Orthorhombic Sr4Ni3As from first principles

This crystal was built from Sr4Pt3P (Pmm2) by replacing Pt by Ni, then replacing P by As.

We optimised the atoms and lattice with plane-wave r2SCAN in our DFT code, keeping the symmetry. For comparison we relaxed it with the hybrid HSE06 (our DFT code) and PBEsol (our DFT code).

Computing times, on virtual CPUs of a shared AMD EPYC server
Method | k-points | One run
r2SCAN (our DFT code) | 8×8×3 | 2 min on 1 CPU
r2SCAN (VASP) | 8×8×3 | not given
PBEsol (our DFT code) | 8×8×3 | 73 s on 1 CPU
MS1 (VASP) | 8×8×3 | not given
r2SCAN+rVV10 (our DFT code) | 8×8×3 | 74 s on 1 CPU
HISS+SOC (our DFT code) | 7×7×3 | 5.3 min on 16 CPUs
HSE06 (our DFT code) | 7×7×3 | 87 s on 6 CPUs
PBEsol+DMFT (w2dynamics) | 8×8×4 | not given
One run is the wall time to compute the 8-atom cell from scratch, at fixed geometry with those k-points, plus any analysis of its bands, orbitals and charges, which differs between methods. DMFT's k-points and times are for primitive cells, which can have fewer atoms, and one run covers its bands and all the iterations of its loop.

The properties listed below are for a state with no moment on Ni. HSE06 tends to make a metal's bands too wide and its moments too large, so a GGA is often nearer to measurement. The density of states is a broadened average over interpolated bands, and can be 20% or more from the value at the Fermi level itself.

{"space_group": "Pmm2 (No. 25)", "abc_angstrom": [4.272, 4.543, 10.877], "angles": [90, 90, 90], "sites": [["As", "1d", 0.5, 0.5, 0.9077], ["Sr", "1a", 0, 0, 0.0009], ["Sr", "1b", 0, 0.5, 0.492], ["Sr", "1c", 0.5, 0, 0.7094], ["Sr", "1d", 0.5, 0.5, 0.2161], ["Ni", "1a", 0, 0, 0.3124], ["Ni", "1b", 0, 0.5, 0.8188], ["Ni", "1c", 0.5, 0, 0.3917]]}

Property | r2SCAN | HSE06 | PBEsol
Formation energy (eV/atom) | −0.312 | −0.305 | −0.287
Volume per atom (Å³) | 26.38 | 26.75 | 25.34
Bulk modulus (GPa) | n/a | n/a | 38
Density of states at E_F (states/eV per atom) | 0.53 | 0.37 | 0.60
Shear modulus (GPa) | n/a | n/a | 20
Debye temperature from elasticity (K) | n/a | n/a | 228

It has no band gap in r2SCAN. It has none in HISS+SOC or HSE06 either. Dynamical mean-field theory (PBEsol+DMFT in w2dynamics; U = 8.5 eV and J = 0.93 eV on Ni d; a static U of 2 eV on As p) describes the paramagnet at 600 K. Such results depend on U and J, and some true Mott insulators stay metals. The paramagnet is a Fermi liquid. It has a mass enhancement of 1.3 and no large unscreened d moment.

At 0 K, PBEsol finds no imaginary vibration at the zone centre.